Relaxed structures: InSb

Films of InSb with (11-20) faces were cut to different thicknesses. Each has the bulk's composition, and bare surfaces. The in-plane lattice was held at the bulk's, and all atoms relaxed.

The (11-20) surface of InSb (P63mc), 4.7 Å film, relaxed in PBE (GPAW):
8
Lattice="7.67 0 0 0 8.0732 0 0 0 15.34" pbc="T T F"
Sb 6.47 1.24 6.198
Sb 2.635 6.833 6.198
In 3.885 1.043 7.334
In 0.05 7.03 7.334
In 0.05 2.994 8.006
In 3.885 5.079 8.006
Sb 2.635 2.797 9.142
Sb 6.47 5.277 9.142

The (11-20) surface of InSb (P63mc), 7.0 Å film, relaxed in PBE (GPAW):
12
Lattice="7.67 0 0 0 8.0732 0 0 0 17.68" pbc="T T F"
Sb 6.591 1.536 6.249
Sb 2.756 6.537 6.249
In 3.921 0.937 6.979
In 0.086 7.137 6.979
In 7.392 2.538 8.84
Sb 2.649 2.729 8.84
Sb 6.484 5.345 8.84
In 3.557 5.535 8.84
In 3.921 0.937 10.701
In 0.086 7.137 10.701
Sb 6.591 1.536 11.432
Sb 2.756 6.537 11.432

The (11-20) surface of InSb (P63mc), 9.4 Å film, relaxed in PBE (GPAW):
16
Lattice="7.67 0 0 0 8.0732 0 0 0 20.02" pbc="T T F"
Sb 6.599 1.479 6.236
Sb 2.764 6.594 6.236
In 3.969 0.92 7.105
In 0.134 7.153 7.105
In 7.458 2.613 8.723
In 3.623 5.46 8.723
Sb 2.683 2.723 8.889
Sb 6.518 5.35 8.889
Sb 6.518 1.313 11.131
Sb 2.683 6.76 11.131
In 3.623 1.424 11.297
In 7.458 6.649 11.297
In 0.134 3.116 12.915
In 3.969 4.957 12.915
Sb 2.764 2.557 13.784
Sb 6.599 5.516 13.784
